Relaxed structures: Se

The crystal structure of Se was changed from C2/m to R-3m, P3221 or Pmc21. The composition was held, and the atoms and the lattice relaxed within each structure's symmetry.

Se (C2/m), unstable to distortion according to a learned potential, relaxed in PBE+D2 (Quantum ESPRESSO):
{"group": "C2/m", "cell": {"a": 6.797, "b": 3.825, "c": 5.15, "beta": 91.43}, "sites": [["Se", "2a", 0, 0, 0], ["Se", "4i", 0.1928, 0.5, 0.6592]]}

Se (Pm-3m), relaxed in PBE+D2 (Quantum ESPRESSO):
{"group": "Pm-3m", "cell": {"a": 2.797}, "sites": [["Se", "1b", 0.5, 0.5, 0.5]]}

Se (P3221), relaxed in PBE+D2 (Quantum ESPRESSO):
{"group": "P3_221", "cell": {"a": 4.251, "c": 5.102}, "sites": [["Se", "3a", 0, 0.2329, "1/3"]]}

Se (Pbam), relaxed in PBE+D2 (Quantum ESPRESSO):
{"group": "Pbam", "cell": {"a": 4.022, "b": 7.991, "c": 2.777}, "sites": [["Se", "4h", 0.21, 0.877, 0.5]]}
